Relaxed structures: Ge2Bi2Te5

In Ge2Bi2Te5, a fraction x of the Bi atoms was replaced by Sb. Every composition used one cell of 9 atoms with 2 of these sites, and the atoms and the lattice relaxed.

Ge2Bi2Te5 (Cm), unstable to distortion according to a learned potential, relaxed in LDA (VASP):
{"group": "Cm", "cell": {"a": 13.468, "b": 6.065, "c": 9.507, "beta": 134.6}, "sites": [["Bi", "2a", 0.183, 0.5, 0.7936], ["Bi", "2a", 0.3156, 0, 0.2108], ["Ge", "2a", 0.0856, 0, 0.3656], ["Ge", "2a", 0.4884, 0, 0.9835], ["Te", "2a", 0.0016, 0, 0.0061], ["Te", "2a", 0.114, 0.5, 0.4046], ["Te", "2a", 0.2104, 0, 0.8019], ["Te", "2a", 0.3105, 0.5, 0.2246], ["Te", "2a", 0.3909, 0, 0.6095]]}

Ge2BiSbTe5 (Cm), relaxed in LDA (VASP):
{"group": "Cm", "cell": {"a": 13.367, "b": 6.027, "c": 9.462, "beta": 134.74}, "sites": [["Bi", "2a", 0.3139, 0, 0.211], ["Ge", "2a", 0.0866, 0, 0.3661], ["Ge", "2a", 0.4861, 0, 0.9868], ["Sb", "2a", 0.1844, 0.5, 0.7944], ["Te", "2a", 0.1172, 0.5, 0.4103], ["Te", "2a", 0.2044, 0, 0.7965], ["Te", "2a", 0.3093, 0.5, 0.2165], ["Te", "2a", 0.399, 0, 0.6162], ["Te", "2a", 0.499, 0.5, 0.0022]]}
